Crystal record: DyTiFe5Co6 (Imm2)

The starting structure is Materials Project mp-1225807.

VASP relaxed the atoms and the lattice in PBE, with PBE PAW potentials (Ti_pv, Fe_pv, Co, Dy_3), a 520 eV cutoff, Gaussian smearing of 0.1 eV and 6×6×6 k-points along the computed cell's own vectors. The spins are collinear and spin–orbit coupling is left out, so no moment has an orbital part. An atom's moment is the part within a sphere round it, so the atoms' moments needn't add up to the cell's. In a test, such moments on V to Ni lay typically 0.2 to 0.4 μB from measured ordered moments. In a test, a search of spin orders like the one below ended with antiparallel spins for three in four known antiferromagnets, and with parallel ones for seven in eight ferromagnets.

Computing times, on virtual CPUs of a shared server
Method | k-points | Work | Runs | Total CPU time
PBE (VASP) | 6×6×6 | 1 cell of 13 atoms, relaxed | 6 | 5.6 h
A total includes any relaxation, mostly from another method's geometry, and further runs for band edges, spin states, other properties or references, whose cells and meshes can differ.

The 4f electrons of Dy are frozen in the core, as in Dy³⁺, so no computed moment includes theirs. By Hund's rules the free ion has 10 μB, from spin and orbit together, and a crystal's field can lower that. The PBE formation energy is against the pure elements, each relaxed by the same method, and has no fitted corrections. In a test on known compounds, such values lay typically 0.05 eV per atom from measured enthalpies, and over 0.18 in one case of ten. It doesn't show whether the crystal is stable against other compounds.

Property | Method and value
Net spin moment of the 13-atom cell, without the 4f electrons of Dy | PBE gives 17.62 μB
Formation energy | PBE gives −0.133 eV/atom
Volume | PBE gives 12.69 Å³ per atom

In PBE the state given has antiparallel spins that don't cancel, and no gap or one of under 0.1 eV. Its spins started with sizes of 3 μB on Fe and 2.5 μB on Co. The crystal was first relaxed from a start with parallel spins, and two other patterns of signs were then tried at that geometry. The first state is the one given. The nearest other had antiparallel spins that cancel, and lay 125 meV per atom of Co or Fe above it. An order that wasn't tried may lie lower. The relaxation kept the symmetry of the atoms and their starting spins. Any distortions of under 0.02 Å were then averaged out.

The crystal is orthorhombic, Imm2 (No. 44), with a = 4.665 Å, b = 8.440 Å, c = 8.379 Å. These and the sites are of the conventional cell, and the computed one has 13 atoms.

Element | Site | Position | Spin moment in PBE, without the 4f electrons of Dy (μB)
Ti | 2a | 0, 0, 0.6248 | −0.65
Fe | 8e | 0.2493, 0.2502, 0.2532 | 2.10
Fe | 2b | 1/2, 0, 0.2292 | 2.37
Co | 4d | 0, 0.2763, 0.5026 | 1.36
Co | 2b | 0, 1/2, 0.2778 | 1.25
Co | 4d | 0, 0.3582, 0.9997 | 1.58
Co | 2a | 0, 0, 0.3480 | 1.20
Dy | 2a | 0, 0, 0.0030 | −0.41